Computed properties of NiLiSe2S2 (P2/m)

This crystal was derived from NiCuSe2S2 (P2/m; itself made from CuS2 by substitution) by replacing Cu by Li.

Structure relaxed by PBEsol in the program VASP. Relaxed separately: the machine-learned potential PET-OMat-S.

Computing times, on virtual CPUs of a shared server
Method | k-points | One run
PBEsol (VASP) | 8×11×7 | not given
r2SCAN (GPAW) | 8×11×7 | 8.9 min on 8 CPUs
PET-OMat-S | n/a | under 1 s on 1 CPU
One run is the wall time to compute the 6-atom cell from scratch, at fixed geometry with those k-points, plus any analysis of its bands, orbitals and charges, which differs between methods.

The density of states is a broadened average over interpolated bands, and can be 20% or more from the value at the Fermi level itself. The properties listed below are for a state with no moment on Ni. The formation energy's elemental references include the S8 molecule.

The crystal is monoclinic (P2/m). Its primitive cell in extended XYZ format, in Å:
6
Lattice="0 4.9689 0.0149 -3.6139 0 0 0 0.0824 5.7787" pbc="T T T"
S -1.807 1.811 5.082
S -1.807 3.24 0.712
Ni -1.807 2.526 2.897
Li 0 0 0
Se 0 1.051 2.282
Se 0 4 3.511

Property | Method and value
Formation energy (eV/atom) | PBEsol gives −0.453, PET-OMat-S gives −0.415
Volume per atom (Å³) | PBEsol gives 17.29, PET-OMat-S gives 18.22
Bulk modulus (GPa) | PET-OMat-S gives 51
Density of states at E_F (states/eV per atom) | PBEsol gives 0.55

It has no band gap in PBEsol, and the states at the Fermi level are mainly Ni d and S p.

At 0 K, PET-OMat-S finds no imaginary vibration in a supercell of 48 atoms.